Monoclinic CoAs2P2 from first principles

The starting structure is that of OsP4 (P21/c), with Os replaced by Co, and the P on one of its sites replaced by As.

Method
VASP relaxed the atoms and the lattice in PBE, with PBE PAW potentials (P, Co, As), a 520 eV cutoff, Gaussian smearing of 0.1 eV and 6×6×4 k-points along the computed cell's own vectors. The spins are collinear and spin–orbit coupling is left out, so no moment has an orbital part. An atom's moment is the part within a sphere round it, so the atoms' moments needn't add up to the cell's.

Computing times, on virtual CPUs of a shared Intel Xeon server
Method | k-points | Work | Runs | Total CPU time
PBE (VASP) | 6×6×4 | 1 cell of 10 atoms, relaxed | 6 | 3.1 h
A total includes any relaxation, mostly from another method's geometry, and further runs for band edges, spin states, other properties or references, whose cells and meshes can differ.

The PBE formation energy is against the pure elements, each relaxed by the same method, and has no fitted corrections. In a test on known compounds, such values lay typically 0.05 eV per atom from measured enthalpies, and over 0.18 in one case of ten. It doesn't show whether the crystal is stable against other compounds.

Structure
The crystal is monoclinic, P21/c (No. 14), with a = 4.880 Å, b = 4.843 Å, c = 7.001 Å, β = 100.5°. These and the sites are of the conventional cell, and the computed one has 10 atoms.

Element | Site | Position | Spin moment in PBE (μB)
P | 4e | 0.3640, 0.6658, 0.0676 | 0.00
Co | 2a | 0, 0, 0 | 0.00
As | 4e | 0.2088, 0.3106, 0.2488 | 0.00

Results
Net spin moment of the 10-atom cell: PBE gives 0.00 μB
Formation energy: PBE gives −0.148 eV/atom
Volume: PBE gives 16.27 Å³ per atom

In PBE the state given has no atom with a moment of 0.1 μB or more, and no gap or one of under 0.1 eV. Its spins started with sizes of 2.5 μB on Co. The crystal was first relaxed from a start with parallel spins, and two other patterns of signs were then tried at that geometry. Both ended with much the same moments as the first. An order that wasn't tried may lie lower. The relaxation kept the symmetry of the atoms and their starting spins. Any distortions of under 0.02 Å were then averaged out.